Relaxed structures: AuSbTe2

In AuSbTe2, one Au atom in 7 was replaced by Co, Ni or Pb. All runs used one cell of 28 atoms, in which the atoms and the lattice relaxed.

AuSbTe2 (R3m), relaxed in PBEsol (VASP):
{"group": "R3m", "cell": {"a": 4.138, "c": 21.408}, "sites": [["Au", "3a", 0, 0, 0.6249], ["Sb", "3a", 0, 0, 0.3629], ["Te", "3a", 0, 0, 0.12], ["Te", "3a", 0, 0, 0.8922]]}

Co substituting for Au in AuSbTe2 (R3m), 1 in 7, relaxed in PBEsol (VASP):
{"group": "R3", "cell": {"a": 10.82, "c": 21.539}, "sites": [["Au", "9b", 0.0505, 0.2384, 0.5786], ["Au", "9b", 0.1441, 0.7178, 0.9097], ["Co", "3a", 0, 0, 0.9085], ["Sb", "3a", 0, 0, 0.6541], ["Sb", "9b", 0.044, 0.2399, 0.3157], ["Sb", "9b", 0.1597, 0.7041, 0.6426], ["Te", "3a", 0, 0, 0.176], ["Te", "3a", 0, 0, 0.4055], ["Te", "9b", 0.037, 0.2099, 0.849], ["Te", "9b", 0.0431, 0.2386, 0.072], ["Te", "9b", 0.1413, 0.7114, 0.4078], ["Te", "9b", 0.1418, 0.7148, 0.1767]]}

Ni substituting for Au in AuSbTe2 (R3m), 1 in 7, relaxed in PBEsol (VASP):
{"group": "R3", "cell": {"a": 10.852, "c": 21.432}, "sites": [["Au", "9b", 0.0515, 0.811, 0.7572], ["Au", "9b", 0.1448, 0.4277, 0.0884], ["Ni", "3a", 0, 0, 0.0906], ["Sb", "3a", 0, 0, 0.3478], ["Sb", "9b", 0.0386, 0.8239, 0.0226], ["Sb", "9b", 0.1408, 0.4266, 0.3513], ["Te", "3a", 0, 0, 0.5944], ["Te", "3a", 0, 0, 0.8239], ["Te", "9b", 0.0434, 0.8055, 0.2599], ["Te", "9b", 0.0483, 0.8092, 0.4898], ["Te", "9b", 0.1376, 0.4274, 0.5944], ["Te", "9b", 0.1574, 0.4518, 0.8176]]}

Pb substituting for Au in AuSbTe2 (R3m), 1 in 7, relaxed in PBEsol (VASP):
{"group": "R3", "cell": {"a": 11.016, "c": 21.71}, "sites": [["Au", "9b", 0.0412, 0.8054, 0.755], ["Au", "9b", 0.1428, 0.4289, 0.091], ["Pb", "3a", 0, 0, 0.0888], ["Sb", "3a", 0, 0, 0.3569], ["Sb", "9b", 0.0535, 0.7845, 0.0117], ["Sb", "9b", 0.1389, 0.4307, 0.3508], ["Te", "3a", 0, 0, 0.5965], ["Te", "3a", 0, 0, 0.8184], ["Te", "9b", 0.0484, 0.8099, 0.4901], ["Te", "9b", 0.0606, 0.8248, 0.2602], ["Te", "9b", 0.1317, 0.4107, 0.8243], ["Te", "9b", 0.1536, 0.4312, 0.5967]]}
